Relaxed structures: HfC

In HfC, every Hf atom was replaced by Ti, V, Nb or Mo. Each began in the structure of HfC, and the atoms and the lattice relaxed within its symmetry.

HfC (Fm-3m), relaxed in LDA (VASP):
{"group": "Fm-3m", "cell": {"a": 4.578}, "sites": [["C", "4b", 0, 0, 0.5], ["Hf", "4a", 0, 0, 0]]}

TiC (Fm-3m), relaxed in LDA (VASP):
{"group": "Fm-3m", "cell": {"a": 4.265}, "sites": [["C", "4b", 0, 0, 0.5], ["Ti", "4a", 0, 0, 0]]}

VC (Fm-3m), relaxed in LDA (VASP):
{"group": "Fm-3m", "cell": {"a": 4.093}, "sites": [["C", "4b", 0, 0, 0.5], ["V", "4a", 0, 0, 0]]}

NbC (Fm-3m), relaxed in LDA (VASP):
{"group": "Fm-3m", "cell": {"a": 4.43}, "sites": [["C", "4b", 0, 0, 0.5], ["Nb", "4a", 0, 0, 0]]}

MoC (Fm-3m), unstable to distortion according to a learned potential, relaxed in LDA (VASP):
{"group": "Fm-3m", "cell": {"a": 4.316}, "sites": [["C", "4b", 0, 0, 0.5], ["Mo", "4a", 0, 0, 0]]}

TiC (Fm-3m), held on the lattice of HfC, relaxed in LDA (VASP):
{"group": "Fm-3m", "cell": {"a": 4.578}, "sites": [["C", "4b", 0, 0, 0.5], ["Ti", "4a", 0, 0, 0]]}
